Relaxed structures: MgAg2TiS4

In MgAg2TiS4, every Mg atom was replaced by Ca, Zn or Cd. Each began in the structure of MgAg2TiS4, and the atoms and the lattice relaxed within its symmetry.

MgAg2TiS4 (I-4), relaxed in OFR2 (VASP):
{"group": "I-4", "cell": {"a": 5.687, "c": 10.946}, "sites": [["Ag", "2a", 0, 0, 0], ["Ag", "2d", 0, 0.5, 0.75], ["Mg", "2b", 0, 0, 0.5], ["S", "8g", 0.2238, 0.2623, 0.3696], ["Ti", "2c", 0, 0.5, 0.25]]}

MgAg2TiS4 (I-4), relaxed in r2SCAN+D3(BJ)-ATM (our DFT code):
{"group": "I-4", "cell": {"a": 5.723, "c": 10.94}, "sites": [["Ag", "2a", 0, 0, 0], ["Ag", "2d", 0, 0.5, 0.75], ["Mg", "2b", 0, 0, 0.5], ["S", "8g", 0.2219, 0.2628, 0.3695], ["Ti", "2c", 0, 0.5, 0.25]]}

CaAg2TiS4 (I-4), relaxed in PBEsol (our DFT code):
{"group": "I-4", "cell": {"a": 5.687, "c": 11.668}, "sites": [["Ag", "2a", 0, 0, 0], ["Ag", "2d", 0, 0.5, 0.75], ["Ca", "2b", 0, 0, 0.5], ["S", "8g", 0.216, 0.7465, 0.1395], ["Ti", "2c", 0, 0.5, 0.25]]}

CaAg2TiS4 (I-4), relaxed in OFR2 (VASP):
{"group": "I-4", "cell": {"a": 5.72, "c": 11.687}, "sites": [["Ag", "2a", 0, 0, 0], ["Ag", "2d", 0, 0.5, 0.75], ["Ca", "2b", 0, 0, 0.5], ["S", "8g", 0.2163, 0.7435, 0.1393], ["Ti", "2c", 0, 0.5, 0.25]]}

ZnAg2TiS4 (I-4), relaxed in OFR2 (VASP):
{"group": "I-4", "cell": {"a": 5.655, "c": 10.661}, "sites": [["Ag", "2a", 0, 0, 0], ["Ag", "2d", 0, 0.5, 0.75], ["S", "8g", 0.2163, 0.2533, 0.3735], ["Ti", "2c", 0, 0.5, 0.25], ["Zn", "2b", 0, 0, 0.5]]}

CdAg2TiS4 (I-4), relaxed in PBEsol (our DFT code):
{"group": "I-4", "cell": {"a": 5.699, "c": 11.058}, "sites": [["Ag", "2a", 0, 0, 0], ["Ag", "2d", 0, 0.5, 0.75], ["Cd", "2b", 0, 0, 0.5], ["S", "8g", 0.2309, 0.7341, 0.1335], ["Ti", "2c", 0, 0.5, 0.25]]}

CdAg2TiS4 (I-4), relaxed in OFR2 (VASP):
{"group": "I-4", "cell": {"a": 5.742, "c": 11.051}, "sites": [["Ag", "2a", 0, 0, 0], ["Ag", "2d", 0, 0.5, 0.75], ["Cd", "2b", 0, 0, 0.5], ["S", "8g", 0.2301, 0.7322, 0.1339], ["Ti", "2c", 0, 0.5, 0.25]]}

CdAg2TiS4 (I-4), relaxed in r2SCAN+D3(BJ)-ATM (our DFT code):
{"group": "I-4", "cell": {"a": 5.774, "c": 11.052}, "sites": [["Ag", "2a", 0, 0, 0], ["Ag", "2d", 0, 0.5, 0.75], ["Cd", "2b", 0, 0, 0.5], ["S", "8g", 0.2297, 0.27, 0.3662], ["Ti", "2c", 0, 0.5, 0.25]]}

CdAg2TiS4 (I-4), held on the lattice of MgAg2TiS4, relaxed in r2SCAN (our DFT code):
{"group": "I-4", "cell": {"a": 5.747, "c": 10.996}, "sites": [["Ag", "2a", 0, 0, 0], ["Ag", "2d", 0, 0.5, 0.75], ["Cd", "2b", 0, 0, 0.5], ["S", "8g", 0.2304, 0.7307, 0.1336], ["Ti", "2c", 0, 0.5, 0.25]]}

CdAg2TiS4 (I-4), held on the lattice of MgAg2TiS4, relaxed in PBEsol (our DFT code):
{"group": "I-4", "cell": {"a": 5.646, "c": 11.018}, "sites": [["Ag", "2a", 0, 0, 0], ["Ag", "2d", 0, 0.5, 0.75], ["Cd", "2b", 0, 0, 0.5], ["S", "8g", 0.2315, 0.7353, 0.1333], ["Ti", "2c", 0, 0.5, 0.25]]}

CdAg2TiS4 (I-4), held on the lattice of MgAg2TiS4, relaxed in OFR2 (VASP):
{"group": "I-4", "cell": {"a": 5.687, "c": 10.946}, "sites": [["Ag", "2a", 0, 0, 0], ["Ag", "2d", 0, 0.5, 0.75], ["Cd", "2b", 0, 0, 0.5], ["S", "8g", 0.2308, 0.7338, 0.1336], ["Ti", "2c", 0, 0.5, 0.25]]}
